Computed properties of VRuCoSi3 (R3m)

The starting structure is that of CoSi2 (Fm-3m), with 1/2 of the Co replaced by Ru and 1/4 of the Si replaced by V in one ordered arrangement.

The DFT code relaxed the cell in r2SCAN, with the DFT code's soft PAW datasets, plane waves to 500 eV, Gaussian smearing of 0.1 eV. A copy was also relaxed with the hybrid HSE06, PBEsol and the machine-learned potential SevenNet-0.

Computing times, on virtual CPUs of a shared AMD EPYC server
Method | k-points | One run
r2SCAN | 11×11×11 | 88 s on 1 CPU
PBEsol | 11×11×11 | 67 s on 1 CPU
r2SCAN+rVV10 | 11×11×11 | 66 s on 1 CPU
HSE06 | 9×9×9 | 1.9 min on 6 CPUs
HISS | 9×9×9 | 82 s on 6 CPUs
SevenNet-0 | n/a | under 1 s on 1 CPU
One run is the wall time to compute the 6-atom cell from scratch, at fixed geometry with those k-points, plus any analysis of its bands, orbitals and charges, which differs between methods.

The properties listed below are for a state with no moment on Co. HSE06 tends to make a metal's bands too wide and its moments too large, so a GGA is often nearer to measurement. The density of states is a broadened average over interpolated bands, and can be 20% or more from the value at the Fermi level itself.

{"space_group": "R3m (No. 160, hexagonal axes)", "abc_angstrom": [3.826, 3.826, 19.831], "angles": [90, 90, 120], "sites": [["Si", "3a", 0, 0, 0.8864], ["Si", "3a", 0, 0, 0.6239], ["Si", "3a", 0, 0, 0.372], ["V", "3a", 0, 0, 0.1205], ["Co", "3a", 0, 0, 0.9997], ["Ru", "3a", 0, 0, 0.4975]]}

Property | r2SCAN | HSE06 | PBEsol | SevenNet-0
Formation energy (eV/atom) | −0.331 | −0.324 | −0.390 | −0.349
Volume per atom (Å³) | 13.96 | 13.81 | 13.85 | 14.37
Bulk modulus (GPa) | n/a | 196 | 190 | 184
Density of states at E_F (states/eV per atom) | 0.59 | 0.38 | 0.72 | n/a
Shear modulus (GPa) | n/a | 58 | 51 | 10
Debye temperature from elasticity (K) | n/a | 439 | 413 | 189
Highest phonon at Γ (cm⁻¹) | 380 | 398 | 367 | 314

It has no band gap in r2SCAN. It has none in HSE06 or HISS either.

At 0 K, r2SCAN finds no imaginary vibration at the zone centre, though SevenNet-0 finds it unstable, with imaginary vibration in a supercell of 24 atoms (down to 101i cm⁻¹).